Relaxed structures: MgTa2O6

Films of MgTa2O6 with (100) faces were cut to different thicknesses. Each has the bulk's composition, and bare surfaces. The in-plane lattice was held at the bulk's, and all atoms relaxed.

MgTa2O6 (P42/mnm), relaxed in PBEsol (Quantum ESPRESSO):
{"group": "P4_2/mnm", "cell": {"a": 4.715, "c": 9.162}, "sites": [["Mg", "2a", 0, 0, 0], ["O", "4f", 0.1892, 0.8108, 0.5], ["O", "8j", 0.2027, 0.7973, 0.1762], ["Ta", "4e", 0, 0, 0.3322]]}

The (100) surface of MgTa2O6 (P42/mnm), 4.7 Å film, relaxed in PBEsol (Quantum ESPRESSO):
18
Lattice="4.7155 0 0 0 9.1618 0 0 0 17.2784" pbc="T T F"
O 4.037 1.664 6.445
O 4.037 7.498 6.445
O 3.735 4.581 6.572
Mg 4.488 0 7.448
Ta 4.468 3.064 7.498
Ta 4.468 6.097 7.498
O 1.026 4.581 8.106
O 1.017 1.622 8.299
O 1.017 7.54 8.299
O 3.374 2.959 8.979
O 3.374 6.203 8.979
O 3.384 0 9.173
Ta 2.11 1.516 9.781
Mg 2.13 4.581 9.83
Ta 2.11 7.645 9.781
O 1.378 0 10.707
O 1.68 2.917 10.833
O 1.68 6.245 10.833

The (100) surface of MgTa2O6 (P42/mnm), 7.1 Å film, relaxed in PBEsol (Quantum ESPRESSO):
27
Lattice="4.7155 0 0 0 9.1618 0 0 0 19.6426" pbc="T T F"
O 4.209 1.673 6.425
O 4.209 7.489 6.425
O 3.939 4.581 6.544
Mg 0.023 0 7.367
Ta 4.606 3.056 7.516
Ta 4.606 6.106 7.516
O 1.133 4.581 8.15
O 1.135 1.67 8.341
O 1.135 7.491 8.341
O 3.387 2.985 8.938
O 3.387 6.177 8.938
O 3.338 0 8.98
Ta 2.358 1.492 9.821
Mg 2.358 4.581 9.821
Ta 2.358 7.67 9.821
O 1.378 0 10.663
O 1.329 2.985 10.705
O 1.329 6.177 10.705
O 3.58 1.67 11.302
O 3.58 7.491 11.302
O 3.583 4.581 11.493
Ta 0.109 3.056 12.126
Ta 0.109 6.106 12.126
Mg 4.692 0 12.276
O 0.776 4.581 13.099
O 0.506 1.673 13.217
O 0.506 7.489 13.217

The (100) surface of MgTa2O6 (P42/mnm), 9.5 Å film, relaxed in PBEsol (Quantum ESPRESSO):
36
Lattice="4.7155 0 0 0 9.1618 0 0 0 22.0068" pbc="T T F"
O 4.142 1.673 6.413
O 4.142 7.488 6.413
O 3.836 4.581 6.551
Mg 4.621 0 7.395
Ta 4.523 3.054 7.506
Ta 4.523 6.108 7.506
O 1.054 4.581 8.119
O 1.046 1.649 8.356
O 1.046 7.513 8.356
O 3.304 2.984 8.922
O 3.304 6.178 8.922
O 3.238 0 8.968
Ta 2.251 1.515 9.829
Mg 2.219 4.581 9.779
Ta 2.251 7.646 9.829
O 1.361 0 10.707
O 1.326 2.966 10.751
O 1.326 6.196 10.751
O 3.684 1.615 11.256
O 3.718 4.581 11.3
O 3.684 7.547 11.256
Mg 4.577 0 12.228
Ta 4.609 3.066 12.178
Ta 4.609 6.096 12.178
O 0.88 4.581 13.039
O 0.946 1.597 13.085
O 0.946 7.564 13.085
O 3.404 2.932 13.65
O 3.404 6.23 13.65
O 3.412 0 13.888
Ta 2.165 1.527 14.5
Ta 2.165 7.635 14.5
Mg 2.263 4.581 14.612
O 1.478 0 15.456
O 1.784 2.908 15.594
O 1.784 6.254 15.594
